Relaxed structures: CsClF6

Films of CsClF6 with (11-20) faces were cut to different thicknesses. Each has the bulk's composition, and bare surfaces. Indices refer to the conventional cell of the ordered crystal (R-3). The in-plane lattice was held at the bulk's, and all atoms relaxed.

CsClF6 (R-3), relaxed in PBEsol (our DFT code):
{"group": "R-3", "cell": {"a": 7.892, "c": 7.876}, "sites": [["Cl", "3b", 0, 0, 0.5], ["Cs", "3a", 0, 0, 0], ["F", "18f", 0.0666, 0.2086, 0.6328]]}

The (11-20) surface of CsClF6 (R-3), 3.9 Å film, relaxed in r2SCAN (our DFT code):
8
Lattice="5.2026 0.0335 0 -1.2682 6.794 0 0 0 15.7756" pbc="T T F"
F 0.493 6.087 6.493
F 3.996 0.422 6.859
F 1.886 1.664 7.519
Cl 2.601 0.017 7.888
Cs -0.634 3.397 7.888
F 2.048 5.163 8.256
F -0.062 6.405 8.916
F 3.442 0.74 9.283

The (11-20) surface of CsClF6 (R-3), 3.9 Å film, relaxed in PBEsol (our DFT code):
8
Lattice="5.2568 -0.0003 0 -1.3258 6.822 0 0 0 15.7756" pbc="T T F"
F 0.392 6.117 6.529
F 3.937 0.481 6.783
F 1.848 1.636 7.62
Cl 2.628 0 7.888
Cs -0.663 3.411 7.888
F 2.083 5.186 8.156
F -0.006 6.341 8.993
F 3.539 0.705 9.247

The (11-20) surface of CsClF6 (R-3), 3.9 Å film, relaxed in HSE06 (our DFT code):
8
Lattice="5.3586 0.0102 0 -1.3378 6.9672 0 0 0 15.7756" pbc="T T F"
F 0.323 6.31 6.613
F 3.827 0.59 6.689
F 1.83 1.591 7.796
Cl 2.679 0.005 7.888
Cs -0.669 3.484 7.888
F 2.191 5.387 7.979
F 0.194 6.388 9.086
F 3.698 0.668 9.162

The (11-20) surface of CsClF6 (R-3), 3.9 Å film, relaxed in LDA (SIESTA):
8
Lattice="4.9852 0.0288 0 -1.2195 6.5059 0 0 0 15.7756" pbc="T T F"
F 0.446 5.777 6.485
F 3.931 0.362 6.885
F 1.824 1.68 7.457
Cl 2.493 0.014 7.888
Cs -0.61 3.253 7.888
F 1.942 4.854 8.318
F -0.166 6.173 8.89
F 3.32 0.757 9.29

The (11-20) surface of CsClF6 (R-3), 7.9 Å film, relaxed in r2SCAN (our DFT code):
16
Lattice="5.2026 0.0335 0 -1.2682 6.794 0 0 0 19.7192" pbc="T T F"
F 0.504 6.117 6.415
F 3.932 0.368 6.843
F 1.866 1.612 7.408
Cl 1.276 6.783 7.811
Cs 4.525 3.37 8.123
F 1.97 5.152 8.157
F -0.223 6.354 8.804
F 3.393 0.717 9.293
F 1.175 2.714 10.426
F 3.523 3.871 10.915
Cs 0.044 0.06 11.597
F 1.33 5.073 11.562
Cl 2.025 3.441 11.908
F 2.703 1.818 12.312
F 0.636 3.063 12.876
F 2.796 4.108 13.304

The (11-20) surface of CsClF6 (R-3), 7.9 Å film, relaxed in PBEsol (our DFT code):
16
Lattice="5.2568 -0.0003 0 -1.3258 6.822 0 0 0 19.7192" pbc="T T F"
F 0.398 6.184 6.409
F 3.911 0.427 6.702
F 1.883 1.612 7.492
Cl 1.282 6.808 7.762
F 2.016 5.171 7.989
Cs 4.582 3.38 8.145
F -0.111 6.324 8.867
F 3.562 0.666 9.193
F 1.032 2.745 10.526
F 3.38 3.908 10.853
Cs 0.012 0.031 11.574
F 1.252 5.061 11.73
Cl 1.986 3.425 11.957
F 2.711 1.799 12.227
F 0.683 2.984 13.017
F 2.87 4.049 13.31

The (11-20) surface of CsClF6 (R-3), 7.9 Å film, relaxed in HSE06 (our DFT code):
16
Lattice="5.3586 0.0102 0 -1.3378 6.9672 0 0 0 19.7192" pbc="T T F"
F 0.454 6.391 6.298
F 3.876 0.406 6.564
F 1.934 1.509 7.388
Cl 1.315 6.909 7.61
F 2.032 5.28 7.69
Cs 4.613 3.414 8.331
F -0.108 6.364 8.665
F 3.692 0.644 9.075
F 0.998 2.85 10.644
F 3.46 4.097 11.055
Cs 0.077 0.08 11.388
F 1.32 5.181 12.029
Cl 2.037 3.552 12.109
F 2.756 1.985 12.331
F 0.814 3.088 13.155
F 2.898 4.07 13.421

The (11-20) surface of CsClF6 (R-3), 7.9 Å film, relaxed in LDA (SIESTA):
16
Lattice="4.9852 0.0288 0 -1.2195 6.5059 0 0 0 19.7192" pbc="T T F"
F 0.494 5.737 6.57
F 3.923 0.321 7.025
F 1.811 1.617 7.479
Cl 1.252 6.496 7.975
Cs 4.358 3.248 8.069
F 1.925 4.877 8.446
F -0.259 6.132 8.944
F 3.256 0.773 9.434
F 1.12 2.508 10.286
F 3.415 3.656 10.775
F 1.231 4.911 11.273
Cs 0.017 0.034 11.65
Cl 1.904 3.292 11.744
F 2.564 1.665 12.24
F 0.453 2.96 12.694
F 2.662 4.051 13.149

The (11-20) surface of CsClF6 (R-3), 11.8 Å film, relaxed in r2SCAN (our DFT code):
24
Lattice="5.2026 0.0335 0 -1.2682 6.794 0 0 0 23.6627" pbc="T T F"
F 0.489 6.122 6.524
F 3.95 0.379 6.895
F 1.892 1.642 7.512
Cl 1.308 6.803 7.907
Cs 4.553 3.404 8.066
F 2.005 5.168 8.244
F -0.149 6.389 8.939
F 3.461 0.732 9.345
F 1.217 2.637 10.396
F 3.441 3.792 10.873
F 1.271 4.993 11.353
Cs 0 0 11.831
Cl 1.967 3.414 11.831
F 2.664 1.835 12.31
F 0.493 3.036 12.79
F 2.718 4.191 13.267
F 0.473 6.095 14.318
F 4.084 0.438 14.724
F 1.929 1.66 15.419
Cs -0.619 3.423 15.597
Cl 2.627 0.025 15.756
F 2.042 5.186 16.151
F -0.016 6.449 16.768
F 3.446 0.705 17.139

The (11-20) surface of CsClF6 (R-3), 11.8 Å film, relaxed in PBEsol (our DFT code):
24
Lattice="5.2568 -0.0003 0 -1.3258 6.822 0 0 0 23.6627" pbc="T T F"
F 0.386 6.172 6.473
F 3.921 0.423 6.733
F 1.897 1.629 7.538
Cl 1.295 6.816 7.82
Cs 4.591 3.394 8.025
F 2.025 5.175 8.056
F -0.073 6.355 8.937
F 3.586 0.674 9.218
F 1.101 2.701 10.429
F 3.359 3.838 10.781
F 1.242 5.01 11.491
Cs 0 0 11.831
Cl 1.966 3.411 11.831
F 2.689 1.812 12.172
F 0.572 2.984 12.881
F 2.83 4.121 13.234
F 0.345 6.148 14.444
F 4.004 0.467 14.726
F 1.906 1.646 15.607
Cs -0.66 3.428 15.638
Cl 2.637 0.006 15.843
F 2.034 5.193 16.125
F 0.01 6.399 16.929
F 3.545 0.65 17.19

The (11-20) surface of CsClF6 (R-3), 11.8 Å film, relaxed in LDA (SIESTA):
24
Lattice="4.9852 0.0288 0 -1.2195 6.5059 0 0 0 23.6627" pbc="T T F"
F 0.509 5.742 6.693
F 3.94 0.333 7.15
F 1.826 1.635 7.601
Cl 1.266 6.509 8.099
Cs 4.368 3.262 8.156
F 1.937 4.887 8.57
F -0.236 6.146 9.069
F 3.271 0.784 9.55
F 1.134 2.486 10.383
F 3.38 3.629 10.884
F 1.205 4.862 11.338
Cs 0 0 11.831
Cl 1.883 3.267 11.831
F 2.561 1.673 12.324
F 0.386 2.905 12.779
F 2.631 4.049 13.279
F 0.495 5.751 14.113
F 4.002 0.388 14.594
F 1.829 1.647 15.093
Cs -0.602 3.272 15.506
Cl 2.5 0.026 15.563
F 1.94 4.899 16.061
F -0.174 6.202 16.513
F 3.256 0.793 16.97

The (11-20) surface of CsClF6 (R-3), 15.8 Å film, relaxed in r2SCAN (our DFT code):
32
Lattice="5.2026 0.0335 0 -1.2682 6.794 0 0 0 27.6063" pbc="T T F"
F 0.479 6.131 6.512
F 3.933 0.383 6.889
F 1.878 1.638 7.51
Cl 1.294 6.801 7.897
Cs 4.543 3.398 8.106
F 1.992 5.164 8.225
F -0.169 6.38 8.925
F 3.446 0.728 9.344
F 1.181 2.675 10.449
F 3.452 3.81 10.902
F 1.293 5.029 11.459
Cs 0.008 0.021 11.784
Cl 1.984 3.427 11.89
F 2.672 1.831 12.323
F 0.545 3.057 12.876
F 2.773 4.162 13.308
F 0.528 6.063 14.299
F 4.023 0.374 14.73
F 1.897 1.6 15.283
Cl 1.316 6.798 15.716
Cs 4.561 3.409 15.822
F 2.007 5.196 16.147
F -0.152 6.414 16.704
F 3.387 0.756 17.157
F 1.122 2.702 18.262
F 3.47 3.845 18.682
F 1.309 5.06 19.381
Cs 0.026 0.033 19.501
Cl 2.006 3.424 19.71
F 2.69 1.793 20.096
F 0.635 3.047 20.717
F 2.821 4.094 21.094

The (11-20) surface of CsClF6 (R-3), 15.8 Å film, relaxed in PBEsol (our DFT code):
32
Lattice="5.2568 -0.0003 0 -1.3258 6.822 0 0 0 27.6063" pbc="T T F"
F 0.385 6.177 6.399
F 3.913 0.423 6.664
F 1.892 1.624 7.47
Cl 1.289 6.813 7.745
Cs 4.59 3.389 8.022
F 2.02 5.172 7.975
F -0.085 6.345 8.862
F 3.581 0.67 9.152
F 1.066 2.72 10.435
F 3.363 3.844 10.764
F 1.258 5.033 11.532
Cs -0.002 0.01 11.685
Cl 1.973 3.416 11.843
F 2.684 1.803 12.155
F 0.611 3.002 12.907
F 2.861 4.091 13.223
F 0.407 6.141 14.383
F 3.983 0.409 14.7
F 1.91 1.607 15.451
Cl 1.295 6.817 15.764
Cs -0.661 3.401 15.922
F 2.01 5.199 16.075
F -0.095 6.388 16.842
F 3.528 0.69 17.171
F 1.013 2.741 18.454
F 3.353 3.888 18.744
Cs 0.004 0.022 19.584
F 1.248 5.06 19.631
Cl 1.979 3.42 19.861
F 2.702 1.787 20.137
F 0.681 2.988 20.942
F 2.884 4.055 21.207

The (11-20) surface of CsClF6 (R-3), 15.8 Å film, relaxed in LDA (SIESTA):
32
Lattice="4.9852 0.0288 0 -1.2195 6.5059 0 0 0 27.6063" pbc="T T F"
F 0.497 5.743 6.796
F 3.936 0.326 7.241
F 1.825 1.623 7.715
Cl 1.268 6.498 8.2
Cs 4.373 3.252 8.271
F 1.942 4.872 8.66
F -0.23 6.135 9.178
F 3.282 0.77 9.65
F 1.145 2.493 10.497
F 3.398 3.638 10.994
F 1.222 4.875 11.454
Cs 0.012 0.014 11.924
Cl 1.899 3.277 11.947
F 2.576 1.679 12.439
F 0.411 2.923 12.899
F 2.652 4.057 13.386
F 0.504 5.73 14.22
F 3.965 0.359 14.707
F 1.799 1.603 15.168
Cs 4.364 3.268 15.682
Cl 1.257 6.51 15.66
F 1.934 4.913 16.153
F -0.242 6.15 16.612
F 3.231 0.789 17.109
F 1.093 2.512 17.956
F 3.386 3.653 18.428
F 1.214 4.916 18.947
Cs 0.002 0.029 19.335
Cl 1.888 3.29 19.406
F 2.551 1.658 19.891
F 0.44 2.956 20.366
F 2.659 4.045 20.81
